Relaxed structures: YSc2In2N5

Biaxial strain was applied to YSc2In2N5 in the (0001) plane. Positive strain is tensile. Indices refer to the conventional cell of the ordered crystal (R-3m). The atoms and the rest of the lattice relaxed, so that the only stress is the imposed one.

YSc2In2N5 (R-3m), relaxed in r2SCAN (VASP):
{"group": "R-3m", "cell": {"a": 3.313, "c": 39.679}, "sites": [["In", "6c", 0, 0, 0.4023], ["N", "3b", 0, 0, 0.5], ["N", "6c", 0, 0, 0.1031], ["N", "6c", 0, 0, 0.2983], ["Sc", "6c", 0, 0, 0.1991], ["Y", "3a", 0, 0, 0]]}

YSc2In2N5 (R-3m), -0.75% biaxial strain in the (0001) plane, relaxed in r2SCAN (VASP):
{"group": "R-3m", "cell": {"a": 3.288, "c": 39.836}, "sites": [["In", "6c", 0, 0, 0.4023], ["N", "3b", 0, 0, 0.5], ["N", "6c", 0, 0, 0.1031], ["N", "6c", 0, 0, 0.2983], ["Sc", "6c", 0, 0, 0.1991], ["Y", "3a", 0, 0, 0]]}

YSc2In2N5 (R-3m), -0.75% biaxial strain in the (0001) plane, relaxed in PBEsol (VASP):
{"group": "R-3m", "cell": {"a": 3.272, "c": 39.511}, "sites": [["In", "6c", 0, 0, 0.4024], ["N", "3b", 0, 0, 0.5], ["N", "6c", 0, 0, 0.1034], ["N", "6c", 0, 0, 0.2984], ["Sc", "6c", 0, 0, 0.199], ["Y", "3a", 0, 0, 0]]}

YSc2In2N5 (R-3m), -1.5% biaxial strain in the (0001) plane, relaxed in r2SCAN (VASP):
{"group": "R-3m", "cell": {"a": 3.263, "c": 39.994}, "sites": [["In", "6c", 0, 0, 0.4024], ["N", "3b", 0, 0, 0.5], ["N", "6c", 0, 0, 0.1032], ["N", "6c", 0, 0, 0.2982], ["Sc", "6c", 0, 0, 0.1991], ["Y", "3a", 0, 0, 0]]}

YSc2In2N5 (R-3m), -1.5% biaxial strain in the (0001) plane, relaxed in PBEsol (VASP):
{"group": "R-3m", "cell": {"a": 3.248, "c": 39.683}, "sites": [["In", "6c", 0, 0, 0.4024], ["N", "3b", 0, 0, 0.5], ["N", "6c", 0, 0, 0.1035], ["N", "6c", 0, 0, 0.2984], ["Sc", "6c", 0, 0, 0.199], ["Y", "3a", 0, 0, 0]]}

YSc2In2N5 (R-3m), -2.25% biaxial strain in the (0001) plane, relaxed in r2SCAN (VASP):
{"group": "R-3m", "cell": {"a": 3.238, "c": 40.154}, "sites": [["In", "6c", 0, 0, 0.4024], ["N", "3b", 0, 0, 0.5], ["N", "6c", 0, 0, 0.1032], ["N", "6c", 0, 0, 0.2982], ["Sc", "6c", 0, 0, 0.199], ["Y", "3a", 0, 0, 0]]}

YSc2In2N5 (R-3m), -2.25% biaxial strain in the (0001) plane, relaxed in PBEsol (VASP):
{"group": "R-3m", "cell": {"a": 3.223, "c": 39.855}, "sites": [["In", "6c", 0, 0, 0.4024], ["N", "3b", 0, 0, 0.5], ["N", "6c", 0, 0, 0.1035], ["N", "6c", 0, 0, 0.2983], ["Sc", "6c", 0, 0, 0.199], ["Y", "3a", 0, 0, 0]]}

YSc2In2N5 (R-3m), -2.25% biaxial strain in the (0001) plane, other dimensions held, relaxed in r2SCAN (VASP):
{"group": "R-3m", "cell": {"a": 3.238, "c": 39.68}, "sites": [["In", "6c", 0, 0, 0.4024], ["N", "3b", 0, 0, 0.5], ["N", "6c", 0, 0, 0.1032], ["N", "6c", 0, 0, 0.2982], ["Sc", "6c", 0, 0, 0.199], ["Y", "3a", 0, 0, 0]]}

YSc2In2N5 (R-3m), -2.25% biaxial strain in the (0001) plane, other dimensions held, relaxed in PBEsol (VASP):
{"group": "R-3m", "cell": {"a": 3.223, "c": 39.341}, "sites": [["In", "6c", 0, 0, 0.4025], ["N", "3b", 0, 0, 0.5], ["N", "6c", 0, 0, 0.1035], ["N", "6c", 0, 0, 0.2983], ["Sc", "6c", 0, 0, 0.199], ["Y", "3a", 0, 0, 0]]}
